Crystal record: Pr2V2O7 (Fd-3m)

Pr2V2O7 was derived from Nd2V2O7 (Fd-3m) by replacing Nd by Pr.

How was it computed?
VASP relaxed the cell in PBEsol, with PBE PAW potentials (O, V_sv, Pr), a 520 eV cutoff, Gaussian smearing of 0.1 eV. A copy was also relaxed with the machine-learned potential PET-OMat-S and SCAN (VASP).

Computing times, on virtual CPUs of a shared server
Method | k-points | Work | Runs | Total CPU time
PBEsol (VASP) | 5×5×5 | 3 cells of 22 atoms, relaxed | 23 | 12 h
PET-OMat-S | n/a | 3 cells of 22 atoms, relaxed, some with phonons and elastic constants | 32 | 0.3 min
This crystal was computed as one of a series. A total includes any relaxation, mostly from another method's geometry, and further runs for band edges, spin states, other properties or references, whose cells and meshes can differ.

PBEsol often misses the gap of magnetic compounds like this one. PBEsol: Without U the 4f levels lie too near the Fermi level. SCAN: Without U the 4f levels lie too near the Fermi level. The spins were started parallel, and another order may lie lower.

Where are the atoms?
Cubic, Fd-3m (No. 227, origin choice 1), with a = 10.111 Å
O 48f (0, 0, 0.2992), 8a (0, 0, 0)
V 16d (0.1250, 0.1250, 0.6250)
Pr 16c (0.1250, 0.1250, 0.1250)

Pr has 8 O at 2.19 to 2.51 Å; V has 6 O at 1.94 Å.

What does the calculation predict?
Formation energy (eV/atom): PBEsol gives −2.957
Spin moment per atom (μB): PBEsol gives 0.55, SCAN gives 0.55
Volume per atom (Å³): PBEsol gives 11.75, PET-OMat-S gives 12.76, SCAN gives 12.04
Bulk modulus (GPa): PET-OMat-S gives 173

It has no band gap in PBEsol.

What is known of its stability?
At 0 K, PET-OMat-S finds it unstable, with imaginary vibration at the zone centre (down to 197i cm⁻¹).